Relaxed structures: Ba3TiO5

Biaxial strain was applied to Ba3TiO5 in the (110) plane. Positive strain is tensile. Indices refer to the conventional cell of the ordered crystal (I4/mcm). The atoms and the rest of the lattice relaxed, so that the only stress is the imposed one.

Ba3TiO5 (I4/mcm), -1% biaxial strain in the (110) plane, relaxed in PBE (VASP):
{"group": "Fmmm", "cell": {"a": 10.394, "b": 10.596, "c": 11.861}, "sites": [["Ba", "8f", 0.25, 0.25, 0.25], ["Ba", "8g", 0.1798, 0, 0.5], ["Ba", "8h", 0, 0.1809, 0], ["O", "8e", 0.25, 0.25, 0], ["O", "16m", 0, 0.1376, 0.3424], ["O", "16n", 0.1391, 0, 0.156], ["Ti", "8i", 0, 0, 0.2495]]}

Ba3TiO5 (I4/mcm), -0.5% biaxial strain in the (110) plane, relaxed in PBE (VASP):
{"group": "Fmmm", "cell": {"a": 10.447, "b": 10.547, "c": 11.921}, "sites": [["Ba", "8f", 0.25, 0.25, 0.25], ["Ba", "8g", 0.1804, 0, 0], ["Ba", "8h", 0, 0.181, 0.5], ["O", "8e", 0.25, 0.25, 0], ["O", "16m", 0, 0.1378, 0.1574], ["O", "16n", 0.1386, 0, 0.3434], ["Ti", "8i", 0, 0, 0.2503]]}

Ba3TiO5 (I4/mcm), +0.5% biaxial strain in the (110) plane, relaxed in PBE (VASP):
{"group": "Fmmm", "cell": {"a": 10.453, "b": 10.552, "c": 12.04}, "sites": [["Ba", "8f", 0.25, 0.25, 0.25], ["Ba", "8g", 0.1811, 0, 0.5], ["Ba", "8h", 0, 0.1816, 0], ["O", "8e", 0.25, 0.25, 0], ["O", "16m", 0, 0.1376, 0.3422], ["O", "16n", 0.1384, 0, 0.157], ["Ti", "8i", 0, 0, 0.2497]]}

Ba3TiO5 (I4/mcm), +1% biaxial strain in the (110) plane, relaxed in PBE (VASP):
{"group": "Fmmm", "cell": {"a": 10.407, "b": 10.604, "c": 12.1}, "sites": [["Ba", "8f", 0.25, 0.25, 0.25], ["Ba", "8g", 0.1812, 0, 0], ["Ba", "8h", 0, 0.1821, 0.5], ["O", "8e", 0.25, 0.25, 0], ["O", "16m", 0, 0.1371, 0.1584], ["O", "16n", 0.1386, 0, 0.3432], ["Ti", "8i", 0, 0, 0.2505]]}

Ba3TiO5 (I4/mcm), +1% biaxial strain in the (110) plane, other dimensions held, relaxed in PBE (VASP):
{"group": "Fmmm", "cell": {"a": 10.499, "b": 10.604, "c": 12.1}, "sites": [["Ba", "8f", 0.25, 0.25, 0.25], ["Ba", "8g", 0.1822, 0, 0], ["Ba", "8h", 0, 0.1827, 0.5], ["O", "8e", 0.25, 0.25, 0], ["O", "16m", 0, 0.137, 0.158], ["O", "16n", 0.1378, 0, 0.3429], ["Ti", "8i", 0, 0, 0.2503]]}
